Tetragonal SrLa2Zn3 from first principles

This crystal was derived from CaLa2Zn3 (P4/mmm) by replacing Ca by Sr.

The geometry is from r2SCAN (500 eV cutoff) under symmetry constraints. Values from the hybrid HSE06 follow a separate relaxation.

Computing times, on virtual CPUs of a shared AMD EPYC server
Method | k-points | One run
r2SCAN | 11×11×4 | 63 s on 1 CPU
r2SCAN+SOC | 11×11×4 | 1.8 min on 2 CPUs
HSE06 | 9×9×3 | 51 s on 4 CPUs
One run is the wall time to compute the 6-atom cell from scratch, at fixed geometry with those k-points, plus any analysis of its bands, orbitals and charges, which differs between methods.

The plasma energy is the unscreened one, from the bands' slopes on the Fermi surface, which was sampled on a fine grid of its own, and not on the k-mesh. It is not the plasmon's energy, which is shifted by transitions between bands. Among metals that have been measured, Drude fits to optical data mostly come within 10% of such values for simple and noble metals. They are up to about 40% lower for transition metals and their compounds, and lower still for strongly correlated ones. The mean over directions is a root mean square. The product ρλ of resistivity and mean free path follows from the Fermi surface alone, which was sampled on a fine grid of its own, and not on the k-mesh. It assumes one mean free path λ for all electrons, and gives neither ρ nor λ by itself. The smaller it is, the less resistivity a thin film's or wire's surfaces add. As a guide to real films it is rough: among metals that have been measured, fits to resistivity against thickness match it for some, and are larger for most, at times tenfold. The mean over directions is a harmonic one. HSE06 tends to make a metal's bands too wide and its moments too large, so a GGA is often nearer to measurement.

The crystal is tetragonal (P4/mmm). Its primitive cell in POSCAR format:
SrLa2Zn3
1.0
3.8037 0 0
0 3.8037 0
0 0 11.3601
Sr Zn La
1 3 2
Direct
0 0 0
0.5 0.5 0.5
0.5 0.5 0.1838
0.5 0.5 0.8162
0 0 0.3399
0 0 0.6601

Property | r2SCAN | HSE06
Formation energy (eV/atom) | −0.281 | −0.283
Volume per atom (Å³) | 27.39 | 28.14
Drude plasma energy (mean over directions), in eV | 3.46 | n/a
Resistivity times mean free path, ρλ (mean over directions), in 10⁻¹⁶ Ω m² | 20.0 | n/a

It has no band gap in r2SCAN. It has none in HSE06 either.

At 0 K, the machine-learned potential PET-MAD-S 1.6 finds no imaginary vibration in a supercell of 24 atoms.